SrAu3Si2 (C2/m)

The starting structure is a calculated one from the Alexandria database (agm005669683).

Method
Structure relaxed by r2SCAN in our DFT code. Also run on that structure: the hybrid HISS (our DFT code). Relaxed separately: PBEsol (our DFT code) and the machine-learned potential PET-OMat-S.

Computing times, on virtual CPUs of a shared AMD EPYC server
Method | k-points | One run
r2SCAN (our DFT code) | 7×5×7 | 1.8 min on 2 CPUs
r2SCAN (VASP) | 7×5×7 | not given
PBEsol (our DFT code) | 7×5×7 | 1.7 min on 1 CPU
r2SCAN+D3(BJ)-ATM+SOC (our DFT code) | 7×5×7 | 1.9 min on 6 CPUs
HSE06 (our DFT code) | 7×5×7 | 70 s on 12 CPUs
HISS (our DFT code) | 7×5×7 | 72 s on 12 CPUs
PET-OMat-S | n/a | under 1 s on 1 CPU
One run is the wall time to compute the 12-atom cell from scratch, at fixed geometry with those k-points, plus any analysis of its bands, orbitals and charges, which differs between methods.

HISS tends to make a metal's bands too wide and its moments too large, so a GGA is often nearer to measurement. HISS is a doubly range-separated hybrid on PBE, with exact exchange only at middle range. The density of states is a broadened average over interpolated bands, and can be 20% or more from the value at the Fermi level itself.

Structure
{"space_group": "C2/m (No. 12)", "abc_angstrom": [16.032, 4.315, 7.622], "angles": [90, 113.53, 90], "sites": [["Si", "4i", 0.1778, 0, 0.6519], ["Si", "4i", 0.5136, 0, 0.1656], ["Sr", "4i", 0.1564, 0, 0.0743], ["Au", "4i", 0.0354, 0, 0.3446], ["Au", "4i", 0.3186, 0, 0.6013], ["Au", "4i", 0.3844, 0, 0.2778]]}

Properties
Property | Method and value
Formation energy (eV/atom) | r2SCAN gives −0.430, PBEsol gives −0.453, PET-OMat-S gives −0.424
Volume per atom (Å³) | r2SCAN gives 20.15, PBEsol gives 19.55, PET-OMat-S gives 20.60
Bulk modulus (GPa) | PBEsol gives 94, PET-OMat-S gives 77
Density of states within 0.4 eV of E_F (states/eV per atom) | r2SCAN gives 0.36, PBEsol gives 0.37, HISS gives 0.30
Shear modulus (GPa) | PBEsol gives 30, PET-OMat-S gives 21
Debye temperature from elasticity (K) | PBEsol gives 212, PET-OMat-S gives 179
Highest phonon at Γ (cm⁻¹) | PBEsol gives 396, PET-OMat-S gives 376

It has no band gap in r2SCAN. It has none in HSE06 or HISS either.

Stability
At 0 K, PBEsol finds no imaginary vibration at the zone centre.